Na2HfCl2Br4 (C2/m)

This crystal was built from In2HfCl2Br4 (C2/m) by replacing In by Na.

How was it computed?
Our DFT code relaxed the cell in r2SCAN, with our DFT code's soft PAW datasets, plane waves to 500 eV, Gaussian smearing of 0.02 eV. That geometry also served for the hybrid HSE06 (VASP). A copy was also relaxed with PBEsol (our DFT code).

Computing times, on virtual CPUs of a shared AMD EPYC server
Method | k-points | One run
r2SCAN (our DFT code) | 4×4×4 | 55 s on 1 CPU
PBEsol (our DFT code) | 4×4×4 | 29 s on 1 CPU
MS2 (GPAW) | 4×4×4 | not given
MVS (VASP) | 4×4×4 | not given
HSE06 (VASP) | 2×2×2 | not given
DD-r2SCANH (VASP) | 2×2×2 | not given
One run is the wall time to compute the 9-atom cell from scratch, at fixed geometry with those k-points, plus any analysis of its bands, orbitals and charges, which differs between methods. One run of DD-r2SCANH (VASP) leaves out the run for its permittivity.

A machine-learned potential finds that this structure, once disturbed, distorts and gains at least 9 meV per atom. The formation energy's elemental references include the Br2 molecule.

Where are the atoms?
Monoclinic, C2/m (No. 12), with a = 12.156 Å, b = 7.518 Å, c = 6.964 Å, β = 120.5°
Cl 4i (0.2165, 0, 0.059)
Br 8j (0.0669, 0.246, 0.306)
Na 4i (0.2387, 0, 0.685)
Hf 2a (0, 0, 0)

What is known of its stability?
At 0 K, r2SCAN finds no imaginary vibration at the zone centre, though PBEsol finds almost no stiffness against one strain.

What does the calculation predict?
Band gap (eV): r2SCAN gives 3.69, HSE06 gives 4.43, PBEsol gives 3.18
Formation energy (eV/atom): r2SCAN gives −1.905, PBEsol gives −1.697
Volume per atom (Å³): r2SCAN gives 30.47, PBEsol gives 29.60
Mean static permittivity: r2SCAN gives 7.0, PBEsol gives 8.2
Mean electronic permittivity: r2SCAN gives 2.98, PBEsol gives 3.27

In r2SCAN the gap is indirect; the valence edge is mainly Br p; the conduction edge is mainly Hf d. The hybrid DD-r2SCANH in the program VASP disagrees on the band gap, giving 6.08 eV. LDA in the program GPAW disagrees on the volume per atom, giving 26.45 Å³. Local-orbital rev-vdW-DF2 in the program CP2K has no result, as its relaxation didn't settle in 14 steps.